Relaxed structures: TaNi2Al5

Films of TaNi2Al5 with (100) faces were cut to different thicknesses. Each has the bulk's composition, and bare surfaces. Indices refer to the conventional cell of the ordered crystal (I4/mmm). On the tetragonal axes of the simpler crystal in which Al and Ta aren't told apart, (100) is of the type {110}. The in-plane lattice was held at the bulk's, and all atoms relaxed.

The (100) surface of TaNi2Al5 (I4/mmm), 3.9 Å film, relaxed in r2SCAN:
16
Lattice="3.9384 0 0 0 14.163 0 0 0 14.9658" pbc="T T F"
Al 1.969 0 6.394
Al 0 2.191 6.364
Al 0 11.972 6.364
Ni 1.969 3.739 6.548
Ni 1.969 10.424 6.548
Al 0 5.082 6.605
Al 0 9.081 6.605
Ta 1.969 7.082 6.893
Ta 0 0 8.073
Al 1.969 1.999 8.361
Ni 0 3.342 8.418
Ni 0 10.821 8.418
Al 1.969 12.164 8.361
Al 1.969 4.891 8.602
Al 0 7.082 8.571
Al 1.969 9.272 8.602

The (100) surface of TaNi2Al5 (I4/mmm), 3.9 Å film, relaxed in PBEsol:
16
Lattice="3.9327 0 0 0 14.1695 0 0 0 14.9658" pbc="T T F"
Al 1.966 0 6.35
Al 0 2.205 6.336
Al 0 11.964 6.336
Ni 1.966 3.752 6.565
Al 0 5.101 6.597
Al 0 9.068 6.597
Ni 1.966 10.418 6.565
Ta 1.966 7.085 6.937
Ta 0 0 8.029
Al 1.966 1.984 8.369
Ni 0 3.333 8.401
Ni 0 10.836 8.401
Al 1.966 12.186 8.369
Al 1.966 4.88 8.63
Al 0 7.085 8.616
Al 1.966 9.29 8.63

The (100) surface of TaNi2Al5 (I4/mmm), 5.9 Å film, relaxed in r2SCAN:
24
Lattice="3.9384 0 0 0 14.163 0 0 0 16.9316" pbc="T T F"
Al 0 5.077 6.373
Al 0 9.086 6.373
Al 1.969 0 6.544
Al 0 2.14 6.466
Al 0 12.023 6.466
Ni 1.969 3.674 6.598
Ta 1.969 7.082 6.635
Ni 1.969 10.489 6.598
Ta 0 0 8.466
Al 1.969 2.054 8.466
Ni 0 3.457 8.466
Al 1.969 5.043 8.466
Al 0 7.082 8.466
Al 1.969 9.12 8.466
Ni 0 10.706 8.466
Al 1.969 12.109 8.466
Ni 1.969 3.674 10.334
Ta 1.969 7.082 10.296
Ni 1.969 10.489 10.334
Al 1.969 0 10.387
Al 0 2.14 10.465
Al 0 12.023 10.465
Al 0 5.077 10.558
Al 0 9.086 10.558

The (100) surface of TaNi2Al5 (I4/mmm), 5.9 Å film, relaxed in PBEsol:
24
Lattice="3.9327 0 0 0 14.1695 0 0 0 16.9316" pbc="T T F"
Al 0 5.091 6.36
Al 0 9.079 6.36
Al 0 2.149 6.465
Al 0 12.02 6.465
Al 1.966 0 6.552
Ni 1.966 3.685 6.599
Ta 1.966 7.085 6.648
Ni 1.966 10.485 6.599
Ta 0 0 8.466
Al 1.966 2.061 8.466
Ni 0 3.47 8.466
Al 1.966 5.049 8.466
Al 0 7.085 8.466
Al 1.966 9.12 8.466
Ni 0 10.7 8.466
Al 1.966 12.108 8.466
Ni 1.966 3.685 10.332
Ta 1.966 7.085 10.284
Ni 1.966 10.485 10.332
Al 1.966 0 10.379
Al 0 2.149 10.466
Al 0 12.02 10.466
Al 0 5.091 10.572
Al 0 9.079 10.572

The (100) surface of TaNi2Al5 (I4/mmm), 7.9 Å film, relaxed in r2SCAN:
32
Lattice="3.9384 0 0 0 14.163 0 0 0 18.8974" pbc="T T F"
Al 0 2.116 6.438
Al 0 5.067 6.416
Al 0 9.096 6.416
Al 0 12.047 6.438
Al 1.969 0 6.487
Ni 1.969 3.658 6.593
Ni 1.969 10.505 6.593
Ta 1.969 7.082 6.669
Ta 0 0 8.444
Al 1.969 2.043 8.409
Al 1.969 12.12 8.409
Ni 0 3.422 8.492
Al 1.969 5.036 8.463
Al 0 7.082 8.476
Al 1.969 9.127 8.463
Ni 0 10.741 8.492
Al 1.969 0 10.422
Al 0 2.046 10.434
Ni 1.969 3.659 10.406
Ni 1.969 10.504 10.406
Al 0 12.117 10.434
Al 0 5.039 10.489
Ta 1.969 7.082 10.454
Al 0 9.124 10.489
Ta 0 0 12.229
Ni 0 3.423 12.304
Ni 0 10.74 12.304
Al 0 7.082 12.41
Al 1.969 2.015 12.481
Al 1.969 4.965 12.46
Al 1.969 9.198 12.46
Al 1.969 12.148 12.481

The (100) surface of TaNi2Al5 (I4/mmm), 7.9 Å film, relaxed in PBEsol:
32
Lattice="3.9327 0 0 0 14.1695 0 0 0 18.8974" pbc="T T F"
Al 0 2.129 6.428
Al 0 5.084 6.412
Al 0 9.085 6.412
Al 0 12.04 6.428
Al 1.966 0 6.477
Ni 1.966 3.674 6.598
Ni 1.966 10.495 6.598
Ta 1.966 7.085 6.694
Ta 0 0 8.431
Al 1.966 2.046 8.403
Al 1.966 12.124 8.403
Ni 0 3.432 8.488
Al 1.966 5.039 8.477
Al 0 7.085 8.494
Al 1.966 9.13 8.477
Ni 0 10.738 8.488
Al 1.966 0 10.403
Al 0 2.045 10.421
Ni 1.966 3.653 10.41
Ni 1.966 10.517 10.41
Al 0 12.124 10.421
Al 0 5.039 10.494
Ta 1.966 7.085 10.466
Al 0 9.13 10.494
Ta 0 0 12.204
Ni 0 3.41 12.3
Ni 0 10.759 12.3
Al 0 7.085 12.42
Al 1.966 2 12.486
Al 1.966 4.956 12.47
Al 1.966 9.214 12.47
Al 1.966 12.169 12.486

The (100) surface of TaNi2Al5 (I4/mmm), 9.8 Å film, relaxed in r2SCAN:
40
Lattice="3.9384 0 0 0 14.163 0 0 0 20.8632" pbc="T T F"
Al 0 2.106 6.438
Al 0 5.066 6.38
Al 0 9.097 6.38
Al 0 12.057 6.438
Al 1.969 0 6.489
Ni 1.969 3.65 6.583
Ta 1.969 7.082 6.64
Ni 1.969 10.513 6.583
Al 1.969 2.047 8.427
Al 1.969 5.04 8.445
Al 0 7.082 8.446
Al 1.969 9.123 8.445
Al 1.969 12.116 8.427
Ta 0 0 8.478
Ni 0 3.436 8.47
Ni 0 10.727 8.47
Al 1.969 0 10.432
Al 0 2.073 10.432
Ni 1.969 3.673 10.432
Al 0 5.028 10.432
Ta 1.969 7.082 10.432
Al 0 9.135 10.432
Ni 1.969 10.49 10.432
Al 0 12.09 10.432
Ta 0 0 12.385
Al 1.969 2.047 12.436
Ni 0 3.436 12.393
Al 1.969 5.04 12.418
Al 0 7.082 12.417
Al 1.969 9.123 12.418
Ni 0 10.727 12.393
Al 1.969 12.116 12.436
Ta 1.969 7.082 14.223
Ni 1.969 3.65 14.28
Ni 1.969 10.513 14.28
Al 1.969 0 14.374
Al 0 2.106 14.425
Al 0 12.057 14.425
Al 0 5.066 14.483
Al 0 9.097 14.483

The (100) surface of TaNi2Al5 (I4/mmm), 9.8 Å film, relaxed in PBEsol:
40
Lattice="3.9327 0 0 0 14.1695 0 0 0 20.8632" pbc="T T F"
Al 0 2.115 6.435
Al 0 5.079 6.371
Al 0 9.091 6.371
Al 0 12.055 6.435
Al 1.966 0 6.491
Ni 1.966 3.656 6.59
Ni 1.966 10.513 6.59
Ta 1.966 7.085 6.659
Al 1.966 2.047 8.43
Al 1.966 12.123 8.43
Ta 0 0 8.478
Ni 0 3.443 8.472
Al 1.966 5.043 8.451
Al 0 7.085 8.454
Al 1.966 9.126 8.451
Ni 0 10.727 8.472
Al 1.966 0 10.432
Al 0 2.071 10.432
Ni 1.966 3.67 10.432
Al 0 5.03 10.432
Ta 1.966 7.085 10.432
Al 0 9.139 10.432
Ni 1.966 10.5 10.432
Al 0 12.098 10.432
Ta 0 0 12.385
Al 1.966 2.047 12.433
Ni 0 3.443 12.391
Al 1.966 5.043 12.412
Al 0 7.085 12.409
Al 1.966 9.126 12.412
Ni 0 10.727 12.391
Al 1.966 12.123 12.433
Ta 1.966 7.085 14.204
Ni 1.966 3.656 14.273
Ni 1.966 10.513 14.273
Al 1.966 0 14.372
Al 0 2.115 14.428
Al 0 12.055 14.428
Al 0 5.079 14.492
Al 0 9.091 14.492

The (100) surface of TaNi2Al5 (I4/mmm), 9.8 Å film, relaxed in r2SCAN+rVV10:
40
Lattice="3.931 0 0 0 14.1369 0 0 0 20.8632" pbc="T T F"
Al 0 2.102 6.44
Al 0 5.057 6.381
Al 0 9.08 6.381
Al 0 12.035 6.44
Al 1.966 0 6.49
Ni 1.966 3.642 6.591
Ta 1.966 7.068 6.643
Ni 1.966 10.495 6.591
Al 1.966 2.042 8.431
Al 1.966 5.031 8.449
Al 0 7.068 8.449
Al 1.966 9.105 8.449
Al 1.966 12.095 8.431
Ta 0 0 8.481
Ni 0 3.43 8.473
Ni 0 10.707 8.473
Al 1.966 0 10.432
Al 0 2.068 10.432
Ni 1.966 3.665 10.432
Al 0 5.019 10.432
Ta 1.966 7.068 10.432
Al 0 9.118 10.432
Ni 1.966 10.472 10.432
Al 0 12.069 10.432
Ta 0 0 12.382
Al 1.966 2.042 12.432
Ni 0 3.43 12.39
Al 1.966 5.031 12.414
Al 0 7.068 12.414
Al 1.966 9.105 12.414
Ni 0 10.707 12.39
Al 1.966 12.095 12.432
Ta 1.966 7.068 14.22
Ni 1.966 3.642 14.272
Ni 1.966 10.495 14.272
Al 1.966 0 14.373
Al 0 2.102 14.423
Al 0 12.035 14.423
Al 0 5.057 14.482
Al 0 9.08 14.482
